Relaxed structures: SnGe4Se5

In SnGe4Se5, every Se atom was replaced by O, S or Te. Each began in the structure of SnGe4Se5, and the atoms and the lattice relaxed within its symmetry.

SnGe4Se5 (I4/mmm), unstable to distortion according to a learned potential, relaxed in PBE (VASP):
{"group": "I4/mmm", "cell": {"a": 4.068, "c": 28.932}, "sites": [["Ge", "4e", 0, 0, 0.1054], ["Ge", "4e", 0, 0, 0.3022], ["Se", "2a", 0, 0, 0], ["Se", "4e", 0, 0, 0.1992], ["Se", "4e", 0, 0, 0.3957], ["Sn", "2b", 0, 0, 0.5]]}

SnGe4Te5 (I4/mmm), unstable to distortion according to a learned potential, relaxed in PBE (VASP):
{"group": "I4/mmm", "cell": {"a": 4.319, "c": 30.503}, "sites": [["Ge", "4e", 0, 0, 0.1025], ["Ge", "4e", 0, 0, 0.2999], ["Sn", "2b", 0, 0, 0.5], ["Te", "2a", 0, 0, 0], ["Te", "4e", 0, 0, 0.2], ["Te", "4e", 0, 0, 0.3964]]}

SnGe4S5 (I4/mmm), held on the lattice of SnGe4Se5, relaxed in PBE (VASP):
{"group": "I4/mmm", "cell": {"a": 4.068, "c": 28.932}, "sites": [["Ge", "4e", 0, 0, 0.1057], ["Ge", "4e", 0, 0, 0.311], ["S", "2a", 0, 0, 0], ["S", "4e", 0, 0, 0.1903], ["S", "4e", 0, 0, 0.3952], ["Sn", "2b", 0, 0, 0.5]]}
